Relaxed structures: InAl4P3As2

Films of InAl4P3As2 with (11-20) faces were cut to different thicknesses. Each has the bulk's composition, and bare surfaces. Indices refer to the conventional cell of the ordered crystal (R3m). The in-plane lattice was held at the bulk's, and all atoms relaxed.

The (11-20) surface of InAl4P3As2 (R3m), 4.0 Å film, relaxed in PBE (VASP):
20
Lattice="16.5833 0.0017 0 -0.9736 6.8896 0 0 0 15.0116" pbc="T T F"
As 15.44 1.159 6.235
As 8.676 2.598 6.241
P 1.642 3.918 6.163
P 11.568 5.319 6.427
P 4.821 6.774 6.397
Al -0.376 3.292 7.183
In 2.533 6.036 7.224
Al 13.319 0.479 7.259
Al 6.553 1.928 7.266
Al 9.486 4.671 7.272
Al 9.973 1.226 7.739
Al 6.066 5.373 7.744
In 3.02 2.591 7.786
Al 12.833 3.924 7.754
Al -0.863 6.737 7.829
P 12.055 1.874 8.585
P 5.308 3.329 8.613
P 2.13 0.473 8.847
As 14.954 4.604 8.777
As 8.189 6.043 8.77

The (11-20) surface of InAl4P3As2 (R3m), 6.0 Å film, relaxed in PBE (VASP):
30
Lattice="16.5833 0.0017 0 -0.9736 6.8896 0 0 0 17.0208" pbc="T T F"
As 15.556 0.988 6.247
P 1.838 3.701 6.161
As 8.84 2.415 6.26
P 11.719 5.18 6.409
P 4.997 6.621 6.386
In 2.541 6.058 6.741
Al -0.356 3.264 6.846
Al 13.266 0.503 6.947
Al 9.496 4.678 6.907
Al 6.538 1.938 6.951
Al 16.349 0.191 8.511
P 2.147 0.433 8.51
Al 9.664 1.598 8.51
P 12.067 1.865 8.51
In 2.732 2.918 8.51
P 5.331 3.3 8.51
Al 12.489 4.272 8.51
As 14.979 4.603 8.511
Al 5.714 5.724 8.51
As 8.197 6.033 8.51
Al 13.266 0.503 10.073
Al 6.538 1.938 10.068
Al 9.496 4.678 10.113
Al -0.356 3.264 10.175
In 2.542 6.057 10.279
P 11.719 5.18 10.612
P 4.997 6.621 10.634
As 15.556 0.988 10.774
As 8.84 2.415 10.76
P 1.838 3.701 10.86

The (11-20) surface of InAl4P3As2 (R3m), 8.0 Å film, relaxed in PBE (VASP):
40
Lattice="16.5833 0.0017 0 -0.9736 6.8896 0 0 0 19.0299" pbc="T T F"
P 1.807 3.722 6.078
As 15.561 0.984 6.217
As 8.848 2.415 6.23
P 11.705 5.182 6.443
P 5.025 6.611 6.411
In 2.592 6.005 6.839
Al -0.331 3.226 6.916
Al 9.517 4.624 7.034
Al 13.329 0.46 7.077
Al 6.608 1.891 7.081
In 2.8 2.852 8.298
Al 16.447 0.109 8.367
Al 9.741 1.517 8.368
Al 12.537 4.21 8.437
Al 5.765 5.645 8.447
P 2.218 0.392 8.551
P 12.115 1.819 8.571
P 5.36 3.247 8.556
As 15.006 4.557 8.555
As 8.234 5.986 8.593
As 8.72 2.541 10.437
As 15.493 1.112 10.474
P 1.731 3.837 10.477
P 11.629 5.264 10.458
P 4.873 6.692 10.474
Al 13.024 0.765 10.593
Al 6.251 2.2 10.583
Al 15.961 3.554 10.662
Al 9.254 4.962 10.662
In 2.313 6.297 10.731
Al 6.121 5.336 11.949
Al 10.003 1.179 11.995
Al 12.843 3.905 11.952
Al -0.818 6.671 12.114
In 3.078 2.56 12.19
P 12.192 1.737 12.586
P 5.511 3.166 12.618
As 15.075 4.429 12.812
As 8.361 5.859 12.8
P 2.294 0.277 12.951
